Relaxed structures: NaMnAsO4

Shear strain was applied to NaMnAsO4 between [010] and [100]. The strain is the decrease of the right angle between them, in hundredths of a radian. Only the atoms relaxed in the strained cells.

NaMnAsO4 (Pnma), spin-polarized, not the ground state, relaxed in PBE:
{"group": "Pnma", "cell": {"a": 10.904, "b": 6.478, "c": 5.234}, "sites": [["As", "4c", 0.1051, 0.25, 0.5546], ["Mn", "4c", 0.2181, 0.75, 0.5065], ["Na", "4a", 0, 0, 0], ["O", "4c", 0.0435, 0.75, 0.3336], ["O", "4c", 0.1125, 0.25, 0.2295], ["O", "8d", 0.1779, 0.0439, 0.7008]]}

NaMnAsO4 (Pnma), +1.2% shear strain between [010] and [100], spin-polarized, not the ground state, relaxed in PBE:
{"group": "P2_1/c", "cell": {"a": 6.478, "b": 5.233, "c": 10.905, "beta": 90.69}, "sites": [["As", "4e", 0.2486, 0.0545, 0.3949], ["Mn", "4e", 0.2525, 0.5065, 0.2181], ["Na", "2a", 0, 0, 0], ["Na", "2b", 0.5, 0, 0], ["O", "4e", 0.0404, 0.2, 0.323], ["O", "4e", 0.2501, 0.7295, 0.3875], ["O", "4e", 0.2524, 0.1664, 0.5435], ["O", "4e", 0.4526, 0.2014, 0.3213]]}

NaMnAsO4 (Pnma), +2.4% shear strain between [010] and [100], spin-polarized, not the ground state, relaxed in PBE:
{"group": "P2_1/c", "cell": {"a": 6.478, "b": 5.233, "c": 10.905, "beta": 91.38}, "sites": [["As", "4e", 0.2463, 0.0546, 0.395], ["Mn", "4e", 0.2562, 0.5077, 0.2177], ["Na", "2a", 0, 0, 0], ["Na", "2b", 0.5, 0, 0], ["O", "4e", 0.035, 0.1985, 0.3248], ["O", "4e", 0.2502, 0.7296, 0.3874], ["O", "4e", 0.2558, 0.1664, 0.5435], ["O", "4e", 0.4475, 0.2026, 0.3201]]}

NaMnAsO4 (Pnma), +3.6% shear strain between [010] and [100], spin-polarized, not the ground state, relaxed in PBE:
{"group": "P2_1/c", "cell": {"a": 6.479, "b": 5.233, "c": 10.906, "beta": 92.06}, "sites": [["As", "4e", 0.244, 0.0546, 0.395], ["Mn", "4e", 0.2602, 0.5095, 0.2172], ["Na", "2a", 0, 0, 0], ["Na", "2b", 0.5, 0, 0], ["O", "4e", 0.0294, 0.1966, 0.3269], ["O", "4e", 0.2503, 0.7297, 0.3874], ["O", "4e", 0.2594, 0.1668, 0.5435], ["O", "4e", 0.4425, 0.2033, 0.3188]]}
